Relaxed structures: SiGe5P6

In SiGe5P6, every Si atom was replaced by Sn or Pb. Each began in the structure of SiGe5P6, and the atoms and the lattice relaxed within its symmetry.

SnGe5P6 (Cm), relaxed in rVV10:
{"group": "Cm", "cell": {"a": 6.501, "b": 11.246, "c": 8.002, "beta": 105.65}, "sites": [["Ge", "2a", 0.3921, 0, 0.1763], ["Ge", "4b", 0.2792, 0.3334, 0.8371], ["Ge", "4b", 0.3884, 0.3333, 0.1657], ["P", "2a", 0.0886, 0.5, 0.691], ["P", "2a", 0.0979, 0, 0.3055], ["P", "4b", 0.0515, 0.1792, 0.691], ["P", "4b", 0.1035, 0.3314, 0.3055], ["Sn", "2a", 0.2762, 0, 0.8287]]}

SnGe5P6 (Cm), relaxed in HSE06+D3(BJ):
{"group": "Cm", "cell": {"a": 6.311, "b": 10.931, "c": 7.717, "beta": 105.79}, "sites": [["Ge", "2a", 0.2748, 0, 0.8237], ["Ge", "4b", 0.278, 0.3335, 0.8336], ["Ge", "4b", 0.3871, 0.3335, 0.1624], ["P", "2a", 0.0677, 0.5, 0.6916], ["P", "2a", 0.0786, 0, 0.3118], ["P", "4b", 0.0626, 0.1685, 0.6924], ["P", "4b", 0.1161, 0.3205, 0.3116], ["Sn", "2a", 0.3911, 0, 0.1727]]}

PbGe5P6 (Cm), relaxed in rVV10:
{"group": "Cm", "cell": {"a": 6.548, "b": 11.325, "c": 7.993, "beta": 105.8}, "sites": [["Ge", "2a", 0.3964, 0, 0.1885], ["Ge", "4b", 0.2782, 0.3332, 0.8343], ["Ge", "4b", 0.3886, 0.3333, 0.1655], ["P", "2a", 0.0953, 0, 0.308], ["P", "2a", 0.098, 0.5, 0.6868], ["P", "4b", 0.0439, 0.1848, 0.6856], ["P", "4b", 0.1066, 0.3295, 0.3086], ["Pb", "2a", 0.2757, 0, 0.8288]]}

PbGe5P6 (Cm), relaxed in HSE06+D3(BJ):
{"group": "Cm", "cell": {"a": 6.343, "b": 10.984, "c": 7.711, "beta": 105.85}, "sites": [["Ge", "2a", 0.3954, 0, 0.1873], ["Ge", "4b", 0.2789, 0.3334, 0.8351], ["Ge", "4b", 0.3882, 0.3335, 0.1654], ["P", "2a", 0.0948, 0.5, 0.6845], ["P", "2a", 0.0958, 0, 0.3101], ["P", "4b", 0.0454, 0.1834, 0.6841], ["P", "4b", 0.1063, 0.3297, 0.3095], ["Pb", "2a", 0.2764, 0, 0.8299]]}
